Relaxed structures: Zn2ZrGe2

Films of Zn2ZrGe2 with (001) faces were cut to different thicknesses. Each has the bulk's composition, and bare surfaces. Indices refer to the conventional cell of the ordered crystal (Cmcm). The in-plane lattice was held at the bulk's, and all atoms relaxed.

The (001) surface of Zn2ZrGe2 (Cmcm), 3.8 Å film, relaxed in r2SCAN:
10
Lattice="3.8122 0 0 -1.9061 11.3737 0 0 0 14.903" pbc="T T F"
Zn 0 0.148 6.104
Ge 1.906 1.671 6.07
Zn 0 9.96 6.142
Ge 0 6.23 6.917
Zr 0 3.047 7.387
Zr 1.906 8.327 7.516
Ge 1.906 5.144 7.986
Zn 1.906 1.414 8.761
Ge 0 9.702 8.833
Zn 1.906 11.226 8.799

The (001) surface of Zn2ZrGe2 (Cmcm), 3.8 Å film, relaxed in PBEsol:
10
Lattice="3.8017 0 0 -1.9009 11.1639 0 0 0 14.903" pbc="T T F"
Zn 0 0.088 6.132
Ge 1.901 1.614 6.061
Zn 0 9.704 6.144
Ge 0 6.146 6.916
Zr 0 2.994 7.347
Zr 1.901 8.17 7.556
Ge 1.901 5.018 7.987
Zn 1.901 1.46 8.759
Ge 0 9.55 8.842
Zn 1.901 11.076 8.771

The (001) surface of Zn2ZrGe2 (Cmcm), 5.7 Å film, relaxed in r2SCAN:
15
Lattice="3.8122 0 0 -1.9061 11.3737 0 0 0 16.806" pbc="T T F"
Ge 1.906 2.615 6.279
Zn 0 0.937 6.495
Ge 0 5.83 6.531
Zn 0 10.411 6.502
Zr 1.906 8.022 6.612
Zn 1.906 1.085 8.403
Zr 0 3.502 8.403
Ge 1.906 5.658 8.403
Ge 0 8.262 8.403
Zn 1.906 10.49 8.403
Zr 1.906 8.022 10.194
Zn 0 0.937 10.31
Ge 0 5.83 10.275
Zn 0 10.411 10.304
Ge 1.906 2.615 10.527

The (001) surface of Zn2ZrGe2 (Cmcm), 5.7 Å film, relaxed in PBEsol:
15
Lattice="3.8017 0 0 -1.9009 11.1639 0 0 0 16.806" pbc="T T F"
Ge 1.901 2.658 6.303
Zn 0 0.926 6.492
Ge 0 5.689 6.521
Zn 0 10.207 6.497
Zr 1.901 7.862 6.618
Zn 1.901 1.07 8.403
Zr 0 3.415 8.403
Ge 1.901 5.533 8.403
Ge 0 8.082 8.403
Zn 1.901 10.284 8.403
Zr 1.901 7.862 10.188
Zn 0 0.926 10.314
Ge 0 5.689 10.285
Zn 0 10.207 10.309
Ge 1.901 2.658 10.503

The (001) surface of Zn2ZrGe2 (Cmcm), 7.6 Å film, relaxed in r2SCAN:
20
Lattice="3.8122 0 0 -1.9061 11.3737 0 0 0 18.7089" pbc="T T F"
Ge 1.906 2.234 6.235
Zn 0 10.227 6.281
Zn 0 0.647 6.481
Ge 0 5.841 6.55
Zr 1.906 8.047 6.74
Zr 0 3.473 8.156
Ge 1.906 5.707 8.291
Zn 1.906 0.907 8.401
Zn 1.906 10.377 8.482
Ge 0 8.46 8.608
Ge 1.906 2.914 10.101
Zn 0 0.997 10.226
Zn 0 10.467 10.307
Ge 0 5.667 10.418
Zr 1.906 7.901 10.553
Zr 0 3.327 11.969
Ge 1.906 5.533 12.159
Zn 1.906 10.726 12.228
Zn 1.906 1.146 12.428
Ge 0 9.14 12.474

The (001) surface of Zn2ZrGe2 (Cmcm), 7.6 Å film, relaxed in PBEsol:
20
Lattice="3.8017 0 0 -1.9009 11.1639 0 0 0 18.7089" pbc="T T F"
Ge 1.901 2.313 6.269
Zn 0 10.064 6.312
Zn 0 0.684 6.51
Ge 0 5.72 6.55
Zr 1.901 7.899 6.713
Zr 0 3.395 8.224
Ge 1.901 5.591 8.314
Zn 1.901 0.922 8.41
Zn 1.901 10.183 8.476
Ge 0 8.229 8.561
Ge 1.901 2.935 10.148
Zn 0 0.981 10.233
Zn 0 10.241 10.299
Ge 0 5.573 10.395
Zr 1.901 7.769 10.485
Zr 0 3.265 11.996
Ge 1.901 5.444 12.158
Zn 1.901 10.479 12.199
Zn 1.901 1.1 12.397
Ge 0 8.851 12.44
